Hf2TiPtS8 (P2/m)

This crystal was modelled from Zr2TiPtS8 (P2/m; itself made from ZrTiS4 by substitution) by replacing Zr by Hf.

HSE06+D3: hybrid DFT (VASP), gave the structure
r2SCAN+D3(BJ): meta-GGA DFT (VASP), relaxed for itself
PBEsol0: hybrid DFT (VASP), at the HSE06+D3 geometry

Computing times, on virtual CPUs of a shared Intel Xeon server
Method | k-points | One run
HSE06+D3 (VASP) | 2×4×1 | 5.2 min on 6 CPUs
r2SCAN+D3(BJ) (VASP) | 4×7×2 | 3.5 min on 2 CPUs
PBEsol0 (VASP) | 2×4×1 | 4 min on 4 CPUs
One run is the wall time to compute the 12-atom cell from scratch, at fixed geometry with those k-points, plus any analysis of its bands, orbitals and charges, which differs between methods. Semilocal runs correct the energies, forces and stresses of HSE06+D3 (VASP) for a coarse k-mesh, and a single run's time leaves them out.

A machine-learned potential finds that this structure, once disturbed, distorts and gains at least 7 meV per atom. Spin-orbit coupling is left out of the properties listed below, though the crystal holds Pt. The formation energy's elemental references include the S8 molecule. Optical values are for the mean permittivity over polarisations, from direct transitions, broadened by 0.1 eV or more, and lack excitons, local fields and phonons. They have a k-mesh of their own (6×10×4), which can leave them a few per cent off. For PBEsol0 they come from the transitions of r2SCAN+D3(BJ), all moved by the difference between the direct gaps, which can jump by a few tenths of an eV where that gap changes its k-point or its bands. For HSE06+D3 they come from its own bands, often on a coarser mesh. The onset of absorption is not the band gap. In tests on known crystals, it was typically 23% too low in PBEsol and 8% too low in r2SCAN, but 9% too high with the hybrid HSE06. In tests on transparent crystals, the index at 589 nm was typically 11% too high in PBEsol and 6% too high in r2SCAN, and 3 or 4% off with the hybrid HSE06. HSE06+D3 (VASP): In tests on layered crystals, this functional mostly had a layer's own lattice within 1%, but put the layers 2 to 3% too far apart. PBEsol0 is a global hybrid on PBEsol. The HSE06+D3 k-mesh is coarse, which can put its gap about 0.1 eV off.

Property | Method and value
Band gap (eV) | HSE06+D3 gives 1.37, r2SCAN+D3(BJ) gives 0.68, PBEsol0 gives 2.03
Formation energy (eV/atom) | r2SCAN+D3(BJ) gives −1.412
Volume per atom (Å³) | HSE06+D3 gives 20.95, r2SCAN+D3(BJ) gives 20.66
Onset of strong absorption (10 per μm), in eV | HSE06+D3 gives 1.86, r2SCAN+D3(BJ) gives 1.29, PBEsol0 gives 2.41
Reflectance at 589 nm (%) | HSE06+D3 gives 29.7, r2SCAN+D3(BJ) gives 34.9, PBEsol0 gives 30.1

In HSE06+D3 the gap is indirect. Rev-vdW-DF2 in the program VASP disagrees on the reflectance at 589 nm, giving 44.0%.

The crystal is monoclinic (P2/m). Its primitive cell in fractional coordinates:
a, b, c = 6.095, 3.54, 11.651 Å; α, β, γ = 90°, 89.73°, 90°
S 0.1715 0.5 0.886
S 0.1672 0.5 0.3733
S 0.3325 0 0.6259
S 0.3412 0 0.1103
S 0.6588 0 0.8897
S 0.6675 0 0.3741
S 0.8328 0.5 0.6267
S 0.8285 0.5 0.114
Ti 0 0 0
Hf 0 0 0.5
Hf 0.5 0.5 0.5
Pt 0.5 0.5 0